Relaxed structures: Rb2Al2Se3S

In Rb2Al2Se3S, a fraction x of the Al atoms was replaced by Ga. Every composition used one cell of 8 atoms with 2 of these sites, and the atoms and the lattice relaxed.

Rb2Al2Se3S (P1), relaxed in r2SCAN (VASP):
8
Lattice="3.8453 -6.002 -0.0053 3.8457 6.0024 -0.0379 -2.4209 -0.0149 5.4199" pbc="T T T"
Se 5.063 -1.265 0.575
Rb 3.24 -4.314 1.296
Al 3.242 0.062 1.373
Se 1.419 -1.307 2.115
S 3.753 1.186 3.255
Al 2.04 -0.042 4.046
Rb 2.081 4.305 3.998
Se 0.242 1.316 4.849

Rb2Al2Se3S (P1), relaxed in WC (ABINIT):
8
Lattice="3.8202 -5.8985 -0.0038 3.8397 5.9112 -0.0531 -2.4207 -0.026 5.4235" pbc="T T T"
Se 5.054 -1.268 0.571
Rb 3.216 -4.259 1.295
Al 3.227 0.067 1.367
Se 1.392 -1.305 2.102
S 3.745 1.188 3.26
Al 2.021 -0.047 4.044
Rb 2.083 4.252 3.98
Se 0.22 1.32 4.847

Rb2Al2Se3S (P1), relaxed in r2SCAN-L (VASP):
8
Lattice="3.8233 -5.9361 -0.0197 3.8252 5.9373 -0.0493 -2.4258 -0.0137 5.4035" pbc="T T T"
Se 5.039 -1.267 0.564
Rb 3.213 -4.274 1.274
Al 3.223 0.064 1.359
Se 1.395 -1.305 2.09
S 3.728 1.184 3.24
Al 2.012 -0.04 4.02
Rb 2.062 4.267 3.972
Se 0.219 1.321 4.819

Rb2Al2Se3S (P1), relaxed in LAK (VASP):
8
Lattice="3.8927 -5.9376 -0.0165 3.896 5.9398 -0.0571 -2.4731 -0.0189 5.417" pbc="T T T"
Se 5.115 -1.252 0.583
Rb 3.296 -4.274 1.259
Al 3.274 0.071 1.364
Se 1.441 -1.313 2.089
S 3.762 1.187 3.259
Al 2.042 -0.048 4.033
Rb 2.108 4.253 3.969
Se 0.225 1.309 4.818

Rb2AlGaSe3S (P1), relaxed in PBEsol (GPAW):
8
Lattice="3.8296 -5.781 -0.0635 3.8756 5.8107 -0.087 -2.499 -0.0189 5.4633" pbc="T T T"
Se 5.074 -1.264 0.532
Rb 3.236 -4.189 1.224
Ga 3.223 0.082 1.327
Se 1.377 -1.313 2.084
S 3.715 1.213 3.28
Al 1.982 -0.035 4.029
Rb 2.058 4.216 3.974
Se 0.16 1.334 4.802

Rb2AlGaSe3S (P1), relaxed in WC (ABINIT):
8
Lattice="3.8482 -5.8215 -0.0426 3.8958 5.8525 -0.0831 -2.4938 -0.0272 5.4661" pbc="T T T"
Se 5.088 -1.261 0.543
Rb 3.25 -4.218 1.244
Ga 3.245 0.079 1.345
Se 1.398 -1.306 2.092
S 3.737 1.197 3.284
Al 2.003 -0.04 4.044
Rb 2.091 4.236 3.975
Se 0.189 1.328 4.833

Rb2AlGaSe3S (P1), relaxed in r2SCAN-L (VASP):
8
Lattice="3.8599 -5.8637 -0.0637 3.8886 5.8823 -0.0875 -2.5132 -0.0156 5.4693" pbc="T T T"
Se 5.092 -1.253 0.53
Rb 3.268 -4.238 1.218
Ga 3.243 0.08 1.335
Se 1.404 -1.316 2.094
S 3.711 1.203 3.276
Al 1.993 -0.037 4.033
Rb 2.058 4.252 3.98
Se 0.173 1.32 4.806

Rb2AlGaSe3S (P1), relaxed in LAK (VASP):
8
Lattice="3.9498 -5.8285 -0.0751 3.9922 5.8555 -0.0997 -2.5915 -0.0186 5.4898" pbc="T T T"
Se 5.21 -1.211 0.55
Rb 3.402 -4.216 1.173
Ga 3.313 0.099 1.33
Se 1.476 -1.333 2.088
S 3.737 1.219 3.295
Al 2.022 -0.044 4.04
Rb 2.081 4.224 3.999
Se 0.162 1.296 4.786

Rb2AlGaSe3S (P1), relaxed in HSE06 (VASP):
8
Lattice="3.9974 -5.9208 -0.0374 4.0203 5.9355 -0.0956 -2.5866 -0.0302 5.4697" pbc="T T T"
Se 5.223 -1.229 0.559
Rb 3.419 -4.276 1.225
Ga 3.352 0.072 1.349
Se 1.505 -1.312 2.09
S 3.789 1.187 3.295
Al 2.064 -0.048 4.045
Rb 2.148 4.261 3.97
Se 0.225 1.283 4.814

Rb2Ga2Se3S (P1), relaxed in PBEsol (GPAW):
8
Lattice="3.8733 -5.6942 -0.1054 3.9301 5.7308 -0.137 -2.5916 -0.0239 5.5354" pbc="T T T"
Se 5.091 -1.276 0.512
Rb 3.227 -4.156 1.203
Ga 3.246 0.089 1.306
Se 1.372 -1.293 2.036
S 3.736 1.201 3.272
Ga 1.951 -0.048 4.04
Rb 2.086 4.175 3.959
Se 0.139 1.358 4.844

Rb2Ga2Se3S (P1), relaxed in r2SCAN-L (VASP):
8
Lattice="3.9223 -5.8031 -0.1033 3.9361 5.8113 -0.1495 -2.6167 -0.0215 5.5454" pbc="T T T"
Se 5.105 -1.283 0.501
Rb 3.264 -4.219 1.205
Ga 3.268 0.065 1.315
Se 1.384 -1.298 2.037
S 3.737 1.17 3.269
Rb 2.101 4.213 3.944
Ga 1.955 -0.049 4.04
Se 0.153 1.346 4.858

Rb2Ga2Se3S (P1), relaxed in HSE06 (VASP):
8
Lattice="4.0835 -5.8426 -0.0828 4.1108 5.8595 -0.1487 -2.7121 -0.0337 5.5385" pbc="T T T"
Se 5.278 -1.235 0.54
Rb 3.448 -4.247 1.206
Ga 3.405 0.079 1.321
Se 1.526 -1.288 2.032
S 3.826 1.168 3.29
Ga 2.051 -0.057 4.05
Rb 2.187 4.216 3.95
Se 0.208 1.297 4.839
